Relaxed structures: Ba2CoWO6

Biaxial strain was applied to Ba2CoWO6 in the (001) plane. Positive strain is tensile. The atoms and the rest of the lattice relaxed, so that the only stress is the imposed one.

Ba2CoWO6 (Fm-3m), -1.5% biaxial strain in the (001) plane, spin-polarized, relaxed in PBEsol (VASP):
{"group": "I4/mmm", "cell": {"a": 5.587, "c": 8.174}, "sites": [["Ba", "4d", 0, 0.5, 0.25], ["Co", "2a", 0, 0, 0], ["O", "4e", 0, 0, 0.2623], ["O", "8h", 0.244, 0.244, 0.5], ["W", "2b", 0, 0, 0.5]]}

Ba2CoWO6 (Fm-3m), -0.75% biaxial strain in the (001) plane, spin-polarized, relaxed in PBEsol (VASP):
{"group": "I4/mmm", "cell": {"a": 5.629, "c": 8.096}, "sites": [["Ba", "4d", 0, 0.5, 0.25], ["Co", "2a", 0, 0, 0], ["O", "4e", 0, 0, 0.2604], ["O", "8h", 0.2428, 0.2428, 0.5], ["W", "2b", 0, 0, 0.5]]}

Ba2CoWO6 (Fm-3m), +0.75% biaxial strain in the (001) plane, spin-polarized, relaxed in PBEsol (VASP):
{"group": "I4/mmm", "cell": {"a": 5.714, "c": 7.951}, "sites": [["Ba", "4d", 0, 0.5, 0.25], ["Co", "2a", 0, 0, 0], ["O", "4e", 0, 0, 0.2566], ["O", "8h", 0.2401, 0.2401, 0.5], ["W", "2b", 0, 0, 0.5]]}

Ba2CoWO6 (Fm-3m), +1.5% biaxial strain in the (001) plane, spin-polarized, relaxed in PBEsol (VASP):
{"group": "I4/mmm", "cell": {"a": 5.757, "c": 7.886}, "sites": [["Ba", "4d", 0, 0.5, 0.25], ["Co", "2a", 0, 0, 0], ["O", "4e", 0, 0, 0.2548], ["O", "8h", 0.2387, 0.2387, 0.5], ["W", "2b", 0, 0, 0.5]]}

Ba2CoWO6 (Fm-3m), +1.5% biaxial strain in the (001) plane, other dimensions held, spin-polarized, relaxed in PBEsol (VASP):
{"group": "I4/mmm", "cell": {"a": 5.757, "c": 8.021}, "sites": [["Ba", "4d", 0, 0.5, 0.25], ["Co", "2a", 0, 0, 0], ["O", "4e", 0, 0, 0.2578], ["O", "8h", 0.239, 0.239, 0.5], ["W", "2b", 0, 0, 0.5]]}
